Relaxed structures: Ga2SeS

In a sheet of Ga2SeS, every Ga atom was replaced by Al or In. Each began in the structure of Ga2SeS, and the atoms and the in-plane lattice relaxed within its symmetry.

A sheet of Ga2SeS, relaxed in r2SCAN (VASP):
4
Lattice="3.6791 0 0 -1.8396 3.1862 0 0 0 17.7188" pbc="T T F"
S 0 2.124 6.526
Ga 0 0 7.557
Ga 0 0 9.998
Se 0 2.124 11.194

A sheet of Al2SeS, relaxed in r2SCAN (VASP):
4
Lattice="3.6607 0 0 -1.8303 3.1702 0 0 0 17.8688" pbc="T T F"
S 0 2.113 6.553
Al 0 0 7.552
Al 0 0 10.137
Se 0 2.113 11.319

A sheet of In2SeS, relaxed in r2SCAN (VASP):
4
Lattice="3.9575 0 0 -1.9788 3.4273 0 0 0 18.2971" pbc="T T F"
S 0 2.285 6.53
In 0 0 7.656
In 0 0 10.454
Se 0 2.285 11.762

A sheet of Al2SeS, held on the lattice of Ga2SeS, relaxed in r2SCAN (VASP):
4
Lattice="3.6789 0 0 -1.8395 3.186 0 0 0 17.7188" pbc="T T F"
S 0 2.124 6.491
Al 0 0 7.481
Al 0 0 10.065
Se 0 2.124 11.239
